Relaxed structures: Cu3TeS3F

One point defect at a time was put into Cu3TeS3F: S vacancy; Cu-on-S antisite; Cu interstitial. The perfect cell has 32 atoms. Its lattice was held, and the atoms relaxed.

A neutral S vacancy in Cu3TeS3F (R3m), 32-atom cell, relaxed in PBEsol:
31
Lattice="7.1301 4.1165 -3.2746 7.1301 -4.1165 3.2746 0 -8.2331 -3.2746" pbc="T T T"
Te 3.494 -6.141 -3.355
Te 10.638 -6.142 -3.44
Cu 5.124 -2.958 -3.408
Te 7.065 0.045 -3.355
Cu 7.06 -6.178 -3.197
F 7.027 -4.057 -3.181
Cu 8.881 -3.025 -3.197
S 12.523 -7.23 -2.35
S 5.371 -7.3 -2.256
S 9.008 -1.001 -2.256
S 1.671 -7.223 -2.198
S 8.812 -7.178 -2.231
S 3.484 -3.95 -2.245
S 10.622 -4.043 -2.231
S 5.163 -1.042 -2.245
S 7.091 2.165 -2.198
Te 7.765 -4.483 -0.09
Cu 7.157 -10.306 -0.046
Cu 5.11 -7.075 -0.045
Cu 8.914 -6.93 0.011
Cu 3.715 -4.401 -0.046
Cu 10.458 -4.255 0.011
Cu 5.669 -1.016 -0.046
Cu 12.503 -1.045 -0.046
Cu 8.682 -0.888 -0.045
F 3.543 -2.046 0.127
F 7.224 -8.209 0.225
F 10.721 -2.152 0.225
Cu 1.936 -1.118 0.628
S 5.512 -5.176 0.982
S 7.239 -2.185 0.982

A neutral Cu-on-S antisite in Cu3TeS3F (R3m), 32-atom cell, relaxed in PBEsol:
32
Lattice="7.1301 4.1165 -3.2746 7.1301 -4.1165 3.2746 0 -8.2331 -3.2746" pbc="T T T"
Te 3.5 -6.317 -3.424
Te 10.646 -6.146 -3.392
Te 7.221 0.127 -3.424
Cu 5.005 -2.889 -3.271
Cu 6.945 -6.107 -3.177
Cu 8.761 -2.961 -3.177
F 6.963 -4.02 -3.042
S 5.344 -7.372 -2.255
S 8.721 -7.162 -2.29
S 3.375 -4.005 -2.282
S 10.563 -3.971 -2.29
S 5.156 -0.921 -2.282
S 9.056 -0.942 -2.255
S 12.467 -7.198 -2.216
S 1.6 -7.114 -2.171
S 6.961 2.171 -2.171
Cu 2.72 -1.571 -1.843
Cu 3.776 -4.604 -0.161
Cu 5.876 -0.968 -0.161
Cu 7.025 -10.458 -0.122
Cu 8.694 -7.304 -0.058
Cu 10.673 -3.877 -0.058
Cu 12.57 -0.855 -0.122
Cu 5.133 -7.094 -0.034
Te 8.056 -4.651 0.017
F 3.322 -1.918 -0.003
Cu 8.71 -0.899 -0.034
F 6.969 -8.326 0.21
F 10.694 -1.872 0.21
Cu 1.711 -0.988 0.621
S 5.557 -5.174 0.952
S 7.26 -2.225 0.952

A neutral Cu interstitial in Cu3TeS3F (R3m), 32-atom cell, relaxed in PBEsol:
33
Lattice="7.1301 4.1165 -3.2746 7.1301 -4.1165 3.2746 0 -8.2331 -3.2746" pbc="T T T"
Te 7.36 0.312 -3.616
Te 3.51 -6.59 -3.55
Cu 9.101 -3.195 -3.351
Te 10.711 -5.955 -3.278
Cu 5.185 -3.078 -3.202
Cu 7.084 -6.307 -3.106
F 7.115 -4.219 -2.988
S 1.681 -7.535 -2.278
S 8.896 -7.248 -2.258
S 3.502 -4.274 -2.34
S 8.804 -1.196 -2.346
S 5.358 -7.364 -2.173
S 12.512 -7.177 -2.156
S 5.352 -1.067 -2.211
S 6.813 2.064 -2.05
S 10.638 -4.002 -1.909
Cu 4.48 -2.649 -0.853
Cu 3.532 -4.9 -0.194
Te 6.938 -3.932 -0.194
Cu 1.313 -1.297 -0.098
Cu 8.79 -0.925 -0.137
Cu 6.096 -0.844 -0.121
Cu 5.084 -7.226 0.041
Cu 9.082 -7.144 -0.03
Cu 12.544 -0.846 -0.01
Cu 7.175 -10.365 0.196
F 7.046 -8.289 0.226
F 10.65 -1.954 0.174
Cu 10.66 -4.029 0.549
F 3.164 -2.24 0.492
S 8.849 -5.212 1
S 5.31 -5.234 1.065
S 7.389 -2.038 1.217
